Relaxed structures: Ba2CuN2

In Ba2CuN2, one Ba atom in 10 was replaced by K, Rb or Sr. All runs used one cell of 25 atoms, in which the atoms and the lattice relaxed.

Ba2CuN2 (I4/mmm), relaxed in r2SCAN+SOC:
{"group": "I4/mmm", "cell": {"a": 4.052, "c": 12.994}, "sites": [["Ba", "4e", 0, 0, 0.3496], ["Cu", "2a", 0, 0, 0], ["N", "4e", 0, 0, 0.1376]]}

Ba2CuN2 (I4/mmm), relaxed in HSE06:
{"group": "I4/mmm", "cell": {"a": 4.03, "c": 13.066}, "sites": [["Ba", "4e", 0, 0, 0.3486], ["Cu", "2a", 0, 0, 0], ["N", "4e", 0, 0, 0.1378]]}

K substituting for Ba in Ba2CuN2 (I4/mmm), 1 in 10, relaxed in r2SCAN:
{"group": "I4", "cell": {"a": 9.03, "c": 13.037}, "sites": [["Ba", "2a", 0, 0, 0.5564], ["Ba", "8c", 0.0992, 0.2962, 0.0464], ["Ba", "8c", 0.106, 0.3006, 0.3501], ["Cu", "2a", 0, 0, 0.2079], ["Cu", "8c", 0.1009, 0.3068, 0.6993], ["K", "2a", 0, 0, 0.8442], ["N", "2a", 0, 0, 0.0725], ["N", "2a", 0, 0, 0.3443], ["N", "8c", 0.1006, 0.3028, 0.5627], ["N", "8c", 0.1033, 0.314, 0.8352]]}

K substituting for Ba in Ba2CuN2 (I4/mmm), 1 in 10, relaxed in PBEsol:
{"group": "I4", "cell": {"a": 8.895, "c": 12.957}, "sites": [["Ba", "2a", 0, 0, 0.5557], ["Ba", "8c", 0.0995, 0.2962, 0.0461], ["Ba", "8c", 0.1065, 0.3006, 0.3506], ["Cu", "2a", 0, 0, 0.2081], ["Cu", "8c", 0.1009, 0.3077, 0.6993], ["K", "2a", 0, 0, 0.8438], ["N", "2a", 0, 0, 0.0721], ["N", "2a", 0, 0, 0.3453], ["N", "8c", 0.1004, 0.3031, 0.562], ["N", "8c", 0.1034, 0.3148, 0.8358]]}

K substituting for Ba in Ba2CuN2 (I4/mmm), 1 in 10, relaxed in r2SCAN+SOC:
{"group": "I4", "cell": {"a": 9.025, "c": 13.039}, "sites": [["Ba", "2a", 0, 0, 0.5564], ["Ba", "8c", 0.0992, 0.2961, 0.0464], ["Ba", "8c", 0.106, 0.3005, 0.3502], ["Cu", "2a", 0, 0, 0.2078], ["Cu", "8c", 0.1009, 0.3069, 0.6993], ["K", "2a", 0, 0, 0.8441], ["N", "2a", 0, 0, 0.0725], ["N", "2a", 0, 0, 0.3443], ["N", "8c", 0.1006, 0.3028, 0.5627], ["N", "8c", 0.1031, 0.314, 0.8352]]}

K substituting for Ba in Ba2CuN2 (I4/mmm), 1 in 10, relaxed in HSE06:
{"group": "I4", "cell": {"a": 8.988, "c": 13.101}, "sites": [["Ba", "2a", 0, 0, 0.5553], ["Ba", "8c", 0.1, 0.2962, 0.0457], ["Ba", "8c", 0.1074, 0.3004, 0.3515], ["Cu", "2a", 0, 0, 0.2077], ["Cu", "8c", 0.1013, 0.3088, 0.6992], ["K", "2a", 0, 0, 0.8438], ["N", "2a", 0, 0, 0.072], ["N", "2a", 0, 0, 0.3443], ["N", "8c", 0.1011, 0.3042, 0.5625], ["N", "8c", 0.1041, 0.3168, 0.8352]]}

Rb substituting for Ba in Ba2CuN2 (I4/mmm), 1 in 10, relaxed in r2SCAN:
{"group": "I4", "cell": {"a": 9.064, "c": 13.05}, "sites": [["Ba", "2a", 0, 0, 0.5558], ["Ba", "8c", 0.1, 0.2969, 0.0465], ["Ba", "8c", 0.1056, 0.3, 0.3501], ["Cu", "2a", 0, 0, 0.2097], ["Cu", "8c", 0.102, 0.3098, 0.6989], ["N", "2a", 0, 0, 0.0747], ["N", "2a", 0, 0, 0.3461], ["N", "8c", 0.1009, 0.3031, 0.5625], ["N", "8c", 0.1053, 0.3185, 0.8346], ["Rb", "2a", 0, 0, 0.8431]]}

Rb substituting for Ba in Ba2CuN2 (I4/mmm), 1 in 10, relaxed in PBEsol:
{"group": "I4", "cell": {"a": 8.927, "c": 12.968}, "sites": [["Ba", "2a", 0, 0, 0.5554], ["Ba", "8c", 0.1003, 0.297, 0.0463], ["Ba", "8c", 0.1062, 0.3001, 0.3506], ["Cu", "2a", 0, 0, 0.2099], ["Cu", "8c", 0.102, 0.3105, 0.6987], ["N", "2a", 0, 0, 0.0742], ["N", "2a", 0, 0, 0.347], ["N", "8c", 0.1007, 0.3033, 0.5617], ["N", "8c", 0.1054, 0.3191, 0.8352], ["Rb", "2a", 0, 0, 0.8435]]}

Rb substituting for Ba in Ba2CuN2 (I4/mmm), 1 in 10, relaxed in r2SCAN+SOC:
{"group": "I4", "cell": {"a": 9.059, "c": 13.053}, "sites": [["Ba", "2a", 0, 0, 0.5558], ["Ba", "8c", 0.0999, 0.2968, 0.0465], ["Ba", "8c", 0.1056, 0.3, 0.3502], ["Cu", "2a", 0, 0, 0.2096], ["Cu", "8c", 0.102, 0.3099, 0.6989], ["N", "2a", 0, 0, 0.0747], ["N", "2a", 0, 0, 0.3461], ["N", "8c", 0.1008, 0.3031, 0.5625], ["N", "8c", 0.1051, 0.3186, 0.8346], ["Rb", "2a", 0, 0, 0.8431]]}

Rb substituting for Ba in Ba2CuN2 (I4/mmm), 1 in 10, relaxed in HSE06:
{"group": "I4", "cell": {"a": 9.022, "c": 13.114}, "sites": [["Ba", "2a", 0, 0, 0.5543], ["Ba", "8c", 0.1005, 0.2969, 0.046], ["Ba", "8c", 0.1066, 0.2998, 0.3516], ["Cu", "2a", 0, 0, 0.2092], ["Cu", "8c", 0.1027, 0.3115, 0.6989], ["N", "2a", 0, 0, 0.0738], ["N", "2a", 0, 0, 0.3458], ["N", "8c", 0.1014, 0.3045, 0.5624], ["N", "8c", 0.1069, 0.321, 0.8348], ["Rb", "2a", 0, 0, 0.8422]]}

Sr substituting for Ba in Ba2CuN2 (I4/mmm), 1 in 10, relaxed in r2SCAN:
{"group": "I4", "cell": {"a": 9.009, "c": 12.955}, "sites": [["Ba", "2a", 0, 0, 0.5492], ["Ba", "8c", 0.098, 0.2989, 0.0497], ["Ba", "8c", 0.1027, 0.301, 0.3503], ["Cu", "2a", 0, 0, 0.1957], ["Cu", "8c", 0.0979, 0.2943, 0.7011], ["N", "2a", 0, 0, 0.0572], ["N", "2a", 0, 0, 0.333], ["N", "8c", 0.0958, 0.2907, 0.8391], ["N", "8c", 0.0998, 0.2991, 0.563], ["Sr", "2a", 0, 0, 0.8523]]}

Sr substituting for Ba in Ba2CuN2 (I4/mmm), 1 in 10, relaxed in PBEsol:
{"group": "I4", "cell": {"a": 8.881, "c": 12.866}, "sites": [["Ba", "2a", 0, 0, 0.5483], ["Ba", "8c", 0.098, 0.299, 0.0494], ["Ba", "8c", 0.1027, 0.301, 0.3506], ["Cu", "2a", 0, 0, 0.1953], ["Cu", "8c", 0.098, 0.2943, 0.7012], ["N", "2a", 0, 0, 0.0562], ["N", "2a", 0, 0, 0.3334], ["N", "8c", 0.0959, 0.2915, 0.84], ["N", "8c", 0.0999, 0.2988, 0.5624], ["Sr", "2a", 0, 0, 0.8519]]}

Sr substituting for Ba in Ba2CuN2 (I4/mmm), 1 in 10, relaxed in r2SCAN+SOC:
{"group": "I4", "cell": {"a": 9.006, "c": 12.957}, "sites": [["Ba", "2a", 0, 0, 0.5493], ["Ba", "8c", 0.0981, 0.2989, 0.0496], ["Ba", "8c", 0.1027, 0.301, 0.3503], ["Cu", "2a", 0, 0, 0.1957], ["Cu", "8c", 0.0979, 0.2944, 0.7011], ["N", "2a", 0, 0, 0.0573], ["N", "2a", 0, 0, 0.3332], ["N", "8c", 0.096, 0.2909, 0.8391], ["N", "8c", 0.0999, 0.2992, 0.563], ["Sr", "2a", 0, 0, 0.8524]]}

Sr substituting for Ba in Ba2CuN2 (I4/mmm), 1 in 10, relaxed in HSE06:
{"group": "I4", "cell": {"a": 8.963, "c": 13.025}, "sites": [["Ba", "2a", 0, 0, 0.5498], ["Ba", "8c", 0.0988, 0.2991, 0.0482], ["Ba", "8c", 0.1034, 0.3012, 0.3515], ["Cu", "2a", 0, 0, 0.1967], ["Cu", "8c", 0.0973, 0.2959, 0.7008], ["N", "2a", 0, 0, 0.0585], ["N", "2a", 0, 0, 0.3342], ["N", "8c", 0.0946, 0.2923, 0.839], ["N", "8c", 0.0987, 0.301, 0.5624], ["Sr", "2a", 0, 0, 0.8528]]}
